Relaxed structures: Cs2SnZn2Te4

In Cs2SnZn2Te4, every Cs atom was replaced by K, Rb or Tl. Each began in the structure of Cs2SnZn2Te4, and the atoms and the lattice relaxed within its symmetry.

Cs2SnZn2Te4 (C2/m), relaxed in HISS (our DFT code):
{"group": "C2/m", "cell": {"a": 17.06, "b": 4.52, "c": 8.941, "beta": 109.11}, "sites": [["Cs", "4i", 0.1304, 0, 0.5452], ["Sn", "2a", 0, 0, 0], ["Te", "4i", 0.0231, 0.5, 0.7671], ["Te", "4i", 0.2015, 0, 0.1556], ["Zn", "4i", 0.1708, 0.5, 0.9728]]}

Cs2SnZn2Te4 (C2/m), relaxed in LDA (SIESTA):
{"group": "C2/m", "cell": {"a": 16.606, "b": 4.462, "c": 8.567, "beta": 108.93}, "sites": [["Cs", "4i", 0.1333, 0, 0.5549], ["Sn", "2a", 0, 0, 0], ["Te", "4i", 0.0183, 0.5, 0.7548], ["Te", "4i", 0.2006, 0, 0.1626], ["Zn", "4i", 0.17, 0.5, 0.9707]]}

K2SnZn2Te4 (C2/m), relaxed in PBEsol (our DFT code):
{"group": "C2/m", "cell": {"a": 16.495, "b": 4.403, "c": 8.366, "beta": 109.94}, "sites": [["K", "4i", 0.1276, 0, 0.5504], ["Sn", "2a", 0, 0, 0], ["Te", "4i", 0.0201, 0.5, 0.7472], ["Te", "4i", 0.2047, 0, 0.1775], ["Zn", "4i", 0.1719, 0.5, 0.9766]]}

K2SnZn2Te4 (C2/m), relaxed in r2SCAN (our DFT code):
{"group": "C2/m", "cell": {"a": 16.772, "b": 4.45, "c": 8.509, "beta": 110.48}, "sites": [["K", "4i", 0.1263, 0, 0.5477], ["Sn", "2a", 0, 0, 0], ["Te", "4i", 0.0214, 0.5, 0.7509], ["Te", "4i", 0.206, 0, 0.1762], ["Zn", "4i", 0.1723, 0.5, 0.9771]]}

K2SnZn2Te4 (C2/m), relaxed in PBEsol+U (VASP):
{"group": "C2/m", "cell": {"a": 16.475, "b": 4.395, "c": 8.372, "beta": 109.94}, "sites": [["K", "4i", 0.1274, 0, 0.548], ["Sn", "2a", 0, 0, 0], ["Te", "4i", 0.0209, 0.5, 0.7479], ["Te", "4i", 0.205, 0, 0.1764], ["Zn", "4i", 0.1722, 0.5, 0.9764]]}

K2SnZn2Te4 (C2/m), relaxed in r2SCAN+SOC (our DFT code):
{"group": "C2/m", "cell": {"a": 16.776, "b": 4.451, "c": 8.508, "beta": 110.48}, "sites": [["K", "4i", 0.1264, 0, 0.5477], ["Sn", "2a", 0, 0, 0], ["Te", "4i", 0.0213, 0.5, 0.7507], ["Te", "4i", 0.206, 0, 0.1763], ["Zn", "4i", 0.1723, 0.5, 0.9771]]}

K2SnZn2Te4 (C2/m), relaxed in HISS (our DFT code):
{"group": "C2/m", "cell": {"a": 16.78, "b": 4.441, "c": 8.523, "beta": 110.13}, "sites": [["K", "4i", 0.1256, 0, 0.5448], ["Sn", "2a", 0, 0, 0], ["Te", "4i", 0.022, 0.5, 0.7535], ["Te", "4i", 0.2055, 0, 0.1744], ["Zn", "4i", 0.172, 0.5, 0.9776]]}

K2SnZn2Te4 (C2/m), relaxed in LDA (SIESTA):
{"group": "C2/m", "cell": {"a": 16.289, "b": 4.358, "c": 8.207, "beta": 110.32}, "sites": [["K", "4i", 0.1282, 0, 0.556], ["Sn", "2a", 0, 0, 0], ["Te", "4i", 0.0189, 0.5, 0.7421], ["Te", "4i", 0.206, 0, 0.1873], ["Zn", "4i", 0.1741, 0.5, 0.9778]]}

Rb2SnZn2Te4 (C2/m), relaxed in PBEsol+U (VASP):
{"group": "C2/m", "cell": {"a": 16.617, "b": 4.436, "c": 8.544, "beta": 109.56}, "sites": [["Rb", "4i", 0.1296, 0, 0.5483], ["Sn", "2a", 0, 0, 0], ["Te", "4i", 0.021, 0.5, 0.7542], ["Te", "4i", 0.203, 0, 0.167], ["Zn", "4i", 0.1713, 0.5, 0.9738]]}

Rb2SnZn2Te4 (C2/m), relaxed in HISS (our DFT code):
{"group": "C2/m", "cell": {"a": 16.919, "b": 4.48, "c": 8.694, "beta": 109.67}, "sites": [["Rb", "4i", 0.1279, 0, 0.5449], ["Sn", "2a", 0, 0, 0], ["Te", "4i", 0.0225, 0.5, 0.7595], ["Te", "4i", 0.2037, 0, 0.1658], ["Zn", "4i", 0.1713, 0.5, 0.9752]]}

Rb2SnZn2Te4 (C2/m), relaxed in LDA (SIESTA):
{"group": "C2/m", "cell": {"a": 16.456, "b": 4.413, "c": 8.352, "beta": 109.57}, "sites": [["Rb", "4i", 0.131, 0, 0.5556], ["Sn", "2a", 0, 0, 0], ["Te", "4i", 0.0187, 0.5, 0.7475], ["Te", "4i", 0.2032, 0, 0.1753], ["Zn", "4i", 0.1719, 0.5, 0.9739]]}

Tl2SnZn2Te4 (C2/m), relaxed in PBEsol (our DFT code):
{"group": "C2/m", "cell": {"a": 16.197, "b": 4.328, "c": 8.209, "beta": 109.37}, "sites": [["Sn", "2a", 0, 0, 0], ["Te", "4i", 0.0204, 0.5, 0.7427], ["Te", "4i", 0.2053, 0, 0.19], ["Tl", "4i", 0.123, 0, 0.5569], ["Zn", "4i", 0.1756, 0.5, 0.9828]]}

Tl2SnZn2Te4 (C2/m), relaxed in PBEsol+U (VASP):
{"group": "C2/m", "cell": {"a": 16.184, "b": 4.321, "c": 8.212, "beta": 109.35}, "sites": [["Sn", "2a", 0, 0, 0], ["Te", "4i", 0.0209, 0.5, 0.7429], ["Te", "4i", 0.2056, 0, 0.1883], ["Tl", "4i", 0.1229, 0, 0.5547], ["Zn", "4i", 0.1756, 0.5, 0.9823]]}

Tl2SnZn2Te4 (C2/m), relaxed in r2SCAN+SOC (our DFT code):
{"group": "C2/m", "cell": {"a": 16.555, "b": 4.376, "c": 8.41, "beta": 108.95}, "sites": [["Sn", "2a", 0, 0, 0], ["Te", "4i", 0.0238, 0.5, 0.7487], ["Te", "4i", 0.2037, 0, 0.1819], ["Tl", "4i", 0.1214, 0, 0.5577], ["Zn", "4i", 0.1758, 0.5, 0.9811]]}

Tl2SnZn2Te4 (C2/m), relaxed in HISS (our DFT code):
{"group": "C2/m", "cell": {"a": 16.567, "b": 4.371, "c": 8.413, "beta": 109.04}, "sites": [["Sn", "2a", 0, 0, 0], ["Te", "4i", 0.0234, 0.5, 0.7493], ["Te", "4i", 0.204, 0, 0.1801], ["Tl", "4i", 0.1213, 0, 0.5516], ["Zn", "4i", 0.1748, 0.5, 0.9808]]}

Tl2SnZn2Te4 (C2/m), relaxed in LDA (SIESTA):
{"group": "C2/m", "cell": {"a": 16.027, "b": 4.299, "c": 8.136, "beta": 109.41}, "sites": [["Sn", "2a", 0, 0, 0], ["Te", "4i", 0.0208, 0.5, 0.7421], ["Te", "4i", 0.2059, 0, 0.1974], ["Tl", "4i", 0.124, 0, 0.5569], ["Zn", "4i", 0.1787, 0.5, 0.9849]]}

Tl2SnZn2Te4 (C2/m), held on the lattice of Cs2SnZn2Te4, relaxed in HSE06 (our DFT code):
{"group": "C2/m", "cell": {"a": 17.1, "b": 4.545, "c": 8.976, "beta": 109.03}, "sites": [["Sn", "2a", 0, 0, 0], ["Te", "4i", 0.0256, 0.5, 0.7658], ["Te", "4i", 0.2024, 0, 0.1634], ["Tl", "4i", 0.1216, 0, 0.604], ["Zn", "4i", 0.1752, 0.5, 0.9802]]}

Tl2SnZn2Te4 (C2/m), held on the lattice of Cs2SnZn2Te4, relaxed in PBEsol (our DFT code):
{"group": "C2/m", "cell": {"a": 16.764, "b": 4.482, "c": 8.776, "beta": 109.07}, "sites": [["Sn", "2a", 0, 0, 0], ["Te", "4i", 0.0231, 0.5, 0.759], ["Te", "4i", 0.2026, 0, 0.1682], ["Tl", "4i", 0.1207, 0, 0.5983], ["Zn", "4i", 0.1752, 0.5, 0.9797]]}

Tl2SnZn2Te4 (C2/m), held on the lattice of Cs2SnZn2Te4, relaxed in r2SCAN (our DFT code):
{"group": "C2/m", "cell": {"a": 17.075, "b": 4.541, "c": 8.958, "beta": 109.17}, "sites": [["Sn", "2a", 0, 0, 0], ["Te", "4i", 0.0255, 0.5, 0.7638], ["Te", "4i", 0.2024, 0, 0.1627], ["Tl", "4i", 0.1204, 0, 0.5981], ["Zn", "4i", 0.1753, 0.5, 0.979]]}

Tl2SnZn2Te4 (C2/m), held on the lattice of Cs2SnZn2Te4, relaxed in PBEsol+U (VASP):
{"group": "C2/m", "cell": {"a": 16.749, "b": 4.475, "c": 8.787, "beta": 109.05}, "sites": [["Sn", "2a", 0, 0, 0], ["Te", "4i", 0.0238, 0.5, 0.7597], ["Te", "4i", 0.2028, 0, 0.1669], ["Tl", "4i", 0.1204, 0, 0.5953], ["Zn", "4i", 0.1756, 0.5, 0.9793]]}

Tl2SnZn2Te4 (C2/m), held on the lattice of Cs2SnZn2Te4, relaxed in r2SCAN+SOC (our DFT code):
{"group": "C2/m", "cell": {"a": 17.081, "b": 4.542, "c": 8.955, "beta": 109.17}, "sites": [["Sn", "2a", 0, 0, 0], ["Te", "4i", 0.0257, 0.5, 0.7646], ["Te", "4i", 0.2023, 0, 0.1631], ["Tl", "4i", 0.1193, 0, 0.6039], ["Zn", "4i", 0.1759, 0.5, 0.98]]}

Tl2SnZn2Te4 (C2/m), held on the lattice of Cs2SnZn2Te4, relaxed in HISS (our DFT code):
{"group": "C2/m", "cell": {"a": 17.06, "b": 4.52, "c": 8.942, "beta": 109.11}, "sites": [["Sn", "2a", 0, 0, 0], ["Te", "4i", 0.0263, 0.5, 0.7651], ["Te", "4i", 0.2027, 0, 0.1632], ["Tl", "4i", 0.1199, 0, 0.5964], ["Zn", "4i", 0.1755, 0.5, 0.9804]]}

Tl2SnZn2Te4 (C2/m), held on the lattice of Cs2SnZn2Te4, relaxed in LDA (SIESTA):
{"group": "C2/m", "cell": {"a": 16.61, "b": 4.462, "c": 8.57, "beta": 108.95}, "sites": [["Sn", "2a", 0, 0, 0], ["Te", "4i", 0.0236, 0.5, 0.7525], ["Te", "4i", 0.2033, 0, 0.1777], ["Tl", "4i", 0.1205, 0, 0.5738], ["Zn", "4i", 0.1774, 0.5, 0.9815]]}
